Relaxed structures: InAl2As3

In InAl2As3, every As atom was replaced by P or Sb. Each began in the structure of InAl2As3, and the atoms and the lattice relaxed within its symmetry.

InAl2P3 (Imm2), relaxed in PBE:
{"group": "Imm2", "cell": {"a": 3.992, "b": 11.977, "c": 5.653}, "sites": [["Al", "4d", 0, 0.1691, 0.9999], ["In", "2b", 0, 0.5, 0.9993], ["P", "2a", 0, 0, 0.7795], ["P", "4d", 0, 0.3243, 0.7357]]}

InAl2Sb3 (Imm2), relaxed in PBE:
{"group": "Imm2", "cell": {"a": 4.495, "b": 13.47, "c": 6.354}, "sites": [["Al", "4d", 0, 0.1685, 0.0003], ["In", "2b", 0, 0.5, 0.9992], ["Sb", "2a", 0, 0, 0.7726], ["Sb", "4d", 0, 0.3262, 0.7388]]}

InAl2P3 (Imm2), held on the lattice of InAl2As3, relaxed in PBE:
{"group": "Imm2", "cell": {"a": 4.151, "b": 12.448, "c": 5.875}, "sites": [["Al", "4d", 0, 0.1691, 0.9988], ["In", "2b", 0, 0.5, 0.0014], ["P", "2a", 0, 0, 0.779], ["P", "4d", 0, 0.3244, 0.736]]}
